Crystal record: WReS4 (Pmmn)

The starting structure is that of WS2 (P6_3/mmc), with 1/2 of the W replaced by Re in one ordered arrangement.

Method
Structure relaxed by r2SCAN+rVV10 in our DFT code. Also run on that structure: the hybrid HSE06 (our DFT code) and the hybrid HSEsol (our DFT code). Relaxed separately: rVV10 (our DFT code).

Computing times, on virtual CPUs of a shared AMD EPYC server
Method | k-points | One run
r2SCAN+rVV10 (our DFT code) | 9×3×5 | 47 s on 1 CPU
r2SCAN+rVV10 (VASP) | 9×3×5 | not given
rVV10 (our DFT code) | 9×3×5 | 33 s on 1 CPU
r2SCAN (our DFT code) | 9×3×5 | 59 s on 2 CPUs
HSE06 (our DFT code) | 9×3×5 | 86 s on 4 CPUs
HSEsol (our DFT code) | 9×3×5 | 79 s on 4 CPUs
One run is the wall time to compute the 12-atom cell from scratch, at fixed geometry with those k-points, plus any analysis of its bands, orbitals and charges, which differs between methods.

The formation energy's elemental references include the S8 molecule. HSE06 tends to make a metal's bands too wide and its moments too large, so a GGA is often nearer to measurement. HSEsol tends to make a metal's bands too wide and its moments too large, so a GGA is often nearer to measurement. HSEsol is HSE06's screened hybrid on PBEsol in place of PBE. The density of states is a broadened average over interpolated bands, and can be 20% or more from the value at the Fermi level itself.

Structure
The crystal is orthorhombic, Pmmn (No. 59, origin choice 1), with a = 3.153 Å, b = 12.401 Å, c = 5.498 Å. Its sites are S 4e (0, 0.1210, 0.913), 4e (0, 0.3699, 0.586); W 2a (0, 0, 0.563); Re 2b (1/2, 0, 0.099).

Properties
Formation energy (eV/atom): r2SCAN+rVV10 gives −0.707, rVV10 gives −0.632
Volume per atom (Å³): r2SCAN+rVV10 gives 17.92, rVV10 gives 18.44
Bulk modulus (GPa): rVV10 gives 52
Density of states within 0.4 eV of E_F (states/eV per atom): r2SCAN+rVV10 gives 0.39, HSE06 gives 0.31, rVV10 gives 0.43, HSEsol gives 0.31
Shear modulus (GPa): rVV10 gives 31
Highest phonon at Γ (cm⁻¹): rVV10 gives 376

It has no band gap in r2SCAN+rVV10, and the states at the Fermi level are mainly Re d, S p and W d. It has none in HSE06 or HSEsol either.

Stability
At 0 K, rVV10 finds no imaginary vibration at the zone centre.